Relaxed structures: SrHfO3

The crystal structure of SrHfO3 was changed from P4mm to R3m, Amm2 or Pm-3m. The composition was held, and the atoms and the lattice relaxed within each structure's symmetry.

SrHfO3 (R3m), unstable to distortion according to a learned potential, relaxed in PBEsol (VASP):
{"group": "R3m", "cell": {"a": 5.79, "c": 7.106}, "sites": [["Hf", "3a", 0, 0, 0.4965], ["O", "9b", 0.0043, 0.5022, 0.9888], ["Sr", "3a", 0, 0, 0.0083]]}

SrHfO3 (Amm2), unstable to distortion according to a learned potential, relaxed in PBEsol (VASP):
{"group": "Amm2", "cell": {"a": 4.094, "b": 5.789, "c": 5.803}, "sites": [["Hf", "2b", 0.5, 0, 0.4989], ["O", "2a", 0, 0, 0.4867], ["O", "4e", 0.5, 0.2457, 0.2402], ["Sr", "2a", 0, 0, 0.0138]]}
